Relaxed structures: Zr5In2Sn

In Zr5In2Sn, one In atom in 8 was replaced by Ge or Pb. All runs used one cell of 32 atoms, in which the atoms and the lattice relaxed.

Zr5In2Sn (I4/mcm), relaxed in r2SCAN:
{"group": "I4/mcm", "cell": {"a": 7.59, "c": 12.683}, "sites": [["In", "8h", 0.1398, 0.3602, 0.5], ["Sn", "4a", 0, 0, 0.25], ["Zr", "4c", 0, 0, 0], ["Zr", "16l", 0.1561, 0.3439, 0.1585]]}

Zr5In2Sn (I4/mcm), relaxed in PBEsol:
{"group": "I4/mcm", "cell": {"a": 7.515, "c": 12.515}, "sites": [["In", "8h", 0.14, 0.36, 0.5], ["Sn", "4a", 0, 0, 0.25], ["Zr", "4c", 0, 0, 0], ["Zr", "16l", 0.1559, 0.3441, 0.1595]]}

Zr5In2Sn (I4/mcm), relaxed in r2SCAN+rVV10:
{"group": "I4/mcm", "cell": {"a": 7.565, "c": 12.632}, "sites": [["In", "8h", 0.1397, 0.3603, 0.5], ["Sn", "4a", 0, 0, 0.25], ["Zr", "4c", 0, 0, 0], ["Zr", "16l", 0.1562, 0.3438, 0.1585]]}

Zr5In2Sn (I4/mcm), relaxed in HSE06:
{"group": "I4/mcm", "cell": {"a": 7.584, "c": 12.612}, "sites": [["In", "8h", 0.1403, 0.3597, 0.5], ["Sn", "4a", 0, 0, 0.25], ["Zr", "4c", 0, 0, 0], ["Zr", "16l", 0.1555, 0.3445, 0.1585]]}

Ge substituting for In in Zr5In2Sn (I4/mcm), 1 in 8, relaxed in r2SCAN:
{"group": "Amm2", "cell": {"a": 12.661, "b": 10.656, "c": 10.714}, "sites": [["Ge", "2b", 0.5, 0, 0.8632], ["In", "2a", 0, 0, 0.3607], ["In", "2a", 0, 0, 0.6341], ["In", "2b", 0.5, 0, 0.1426], ["In", "4d", 0, 0.1423, 0.0009], ["In", "4e", 0.5, 0.1404, 0.5033], ["Sn", "8f", 0.2505, 0.2493, 0.2476], ["Zr", "4c", 0.1537, 0, 0.8406], ["Zr", "4c", 0.1582, 0, 0.1578], ["Zr", "4c", 0.345, 0, 0.3422], ["Zr", "4c", 0.3503, 0, 0.6734], ["Zr", "4d", 0, 0.2491, 0.7496], ["Zr", "4e", 0.5, 0.2438, 0.7555], ["Zr", "8f", 0.1632, 0.1545, 0.4988], ["Zr", "8f", 0.3443, 0.1481, 0.9918]]}

Ge substituting for In in Zr5In2Sn (I4/mcm), 1 in 8, relaxed in PBEsol:
{"group": "Amm2", "cell": {"a": 12.501, "b": 10.547, "c": 10.607}, "sites": [["Ge", "2b", 0.5, 0, 0.8631], ["In", "2a", 0, 0, 0.3601], ["In", "2a", 0, 0, 0.6347], ["In", "2b", 0.5, 0, 0.143], ["In", "4d", 0, 0.1424, 0.0006], ["In", "4e", 0.5, 0.1402, 0.5034], ["Sn", "8f", 0.2505, 0.2493, 0.2474], ["Zr", "4c", 0.1552, 0, 0.8415], ["Zr", "4c", 0.1595, 0, 0.1566], ["Zr", "4c", 0.3435, 0, 0.3431], ["Zr", "4c", 0.3489, 0, 0.6722], ["Zr", "4d", 0, 0.249, 0.7494], ["Zr", "4e", 0.5, 0.2438, 0.7558], ["Zr", "8f", 0.1639, 0.1545, 0.4987], ["Zr", "8f", 0.3438, 0.1491, 0.9922]]}

Ge substituting for In in Zr5In2Sn (I4/mcm), 1 in 8, relaxed in r2SCAN+rVV10:
{"group": "Amm2", "cell": {"a": 12.613, "b": 10.62, "c": 10.678}, "sites": [["Ge", "2b", 0.5, 0, 0.8634], ["In", "2a", 0, 0, 0.3607], ["In", "2a", 0, 0, 0.6341], ["In", "2b", 0.5, 0, 0.1423], ["In", "4d", 0, 0.1422, 0.0008], ["In", "4e", 0.5, 0.1402, 0.5034], ["Sn", "8f", 0.2505, 0.2493, 0.2476], ["Zr", "4c", 0.1537, 0, 0.8406], ["Zr", "4c", 0.1582, 0, 0.1577], ["Zr", "4c", 0.345, 0, 0.3422], ["Zr", "4c", 0.35, 0, 0.673], ["Zr", "4d", 0, 0.2491, 0.7496], ["Zr", "4e", 0.5, 0.244, 0.7555], ["Zr", "8f", 0.1631, 0.1546, 0.4989], ["Zr", "8f", 0.3443, 0.1486, 0.9921]]}

Ge substituting for In in Zr5In2Sn (I4/mcm), 1 in 8, relaxed in HSE06:
{"group": "Amm2", "cell": {"a": 12.588, "b": 10.636, "c": 10.718}, "sites": [["Ge", "2b", 0.5, 0, 0.8635], ["In", "2a", 0, 0, 0.3614], ["In", "2a", 0, 0, 0.633], ["In", "2b", 0.5, 0, 0.1409], ["In", "4d", 0, 0.1441, 0.0016], ["In", "4e", 0.5, 0.1417, 0.5049], ["Sn", "8f", 0.2502, 0.249, 0.2472], ["Zr", "4c", 0.1516, 0, 0.8395], ["Zr", "4c", 0.1567, 0, 0.1598], ["Zr", "4c", 0.3478, 0, 0.3407], ["Zr", "4c", 0.3519, 0, 0.6768], ["Zr", "4d", 0, 0.2489, 0.7499], ["Zr", "4e", 0.5, 0.2442, 0.7563], ["Zr", "8f", 0.1652, 0.1529, 0.4984], ["Zr", "8f", 0.3429, 0.1449, 0.9901]]}

Pb substituting for In in Zr5In2Sn (I4/mcm), 1 in 8, relaxed in r2SCAN:
{"group": "Amm2", "cell": {"a": 12.716, "b": 10.74, "c": 10.727}, "sites": [["In", "2a", 0, 0, 0.359], ["In", "2a", 0, 0, 0.6396], ["In", "2b", 0.5, 0, 0.1438], ["In", "4d", 0, 0.139, 0.0008], ["In", "4e", 0.5, 0.1387, 0.4999], ["Pb", "2b", 0.5, 0, 0.8569], ["Sn", "8f", 0.25, 0.2497, 0.7503], ["Zr", "4c", 0.158, 0, 0.8451], ["Zr", "4c", 0.16, 0, 0.1546], ["Zr", "4c", 0.3381, 0, 0.6528], ["Zr", "4c", 0.3399, 0, 0.3454], ["Zr", "4d", 0, 0.2497, 0.7505], ["Zr", "4e", 0.5, 0.2495, 0.2495], ["Zr", "8f", 0.1569, 0.1581, 0.4998], ["Zr", "8f", 0.3428, 0.1577, 0.0008]]}

Pb substituting for In in Zr5In2Sn (I4/mcm), 1 in 8, relaxed in PBEsol:
{"group": "Amm2", "cell": {"a": 12.551, "b": 10.636, "c": 10.619}, "sites": [["In", "2a", 0, 0, 0.3591], ["In", "2a", 0, 0, 0.6397], ["In", "2b", 0.5, 0, 0.1435], ["In", "4d", 0, 0.1393, 0.0008], ["In", "4e", 0.5, 0.1391, 0.5], ["Pb", "2b", 0.5, 0, 0.8567], ["Sn", "8f", 0.25, 0.2497, 0.7503], ["Zr", "4c", 0.1589, 0, 0.845], ["Zr", "4c", 0.1606, 0, 0.1548], ["Zr", "4c", 0.3373, 0, 0.6528], ["Zr", "4c", 0.3392, 0, 0.3453], ["Zr", "4d", 0, 0.2497, 0.7505], ["Zr", "4e", 0.5, 0.2492, 0.2495], ["Zr", "8f", 0.1583, 0.1575, 0.4998], ["Zr", "8f", 0.3415, 0.157, 0.0009]]}

Pb substituting for In in Zr5In2Sn (I4/mcm), 1 in 8, relaxed in r2SCAN+rVV10:
{"group": "Amm2", "cell": {"a": 12.664, "b": 10.706, "c": 10.692}, "sites": [["In", "2a", 0, 0, 0.3591], ["In", "2a", 0, 0, 0.6395], ["In", "2b", 0.5, 0, 0.1436], ["In", "4d", 0, 0.1389, 0.0008], ["In", "4e", 0.5, 0.1386, 0.4999], ["Pb", "2b", 0.5, 0, 0.857], ["Sn", "8f", 0.25, 0.2497, 0.7503], ["Zr", "4c", 0.158, 0, 0.8451], ["Zr", "4c", 0.16, 0, 0.1546], ["Zr", "4c", 0.3381, 0, 0.653], ["Zr", "4c", 0.3399, 0, 0.3453], ["Zr", "4d", 0, 0.2497, 0.7505], ["Zr", "4e", 0.5, 0.2494, 0.2495], ["Zr", "8f", 0.1569, 0.1582, 0.4998], ["Zr", "8f", 0.3428, 0.1577, 0.0008]]}

Pb substituting for In in Zr5In2Sn (I4/mcm), 1 in 8, relaxed in HSE06:
{"group": "Amm2", "cell": {"a": 12.654, "b": 10.731, "c": 10.705}, "sites": [["In", "2a", 0, 0, 0.3576], ["In", "2a", 0, 0, 0.6406], ["In", "2b", 0.5, 0, 0.1451], ["In", "4d", 0, 0.139, 0.0009], ["In", "4e", 0.5, 0.1379, 0.4999], ["Pb", "2b", 0.5, 0, 0.8564], ["Sn", "8f", 0.2501, 0.2496, 0.7503], ["Zr", "4c", 0.1589, 0, 0.8483], ["Zr", "4c", 0.1615, 0, 0.1513], ["Zr", "4c", 0.3368, 0, 0.652], ["Zr", "4c", 0.3384, 0, 0.3468], ["Zr", "4d", 0, 0.2496, 0.7505], ["Zr", "4e", 0.5, 0.2499, 0.2497], ["Zr", "8f", 0.1556, 0.1599, 0.4997], ["Zr", "8f", 0.3441, 0.1584, 0.0004]]}
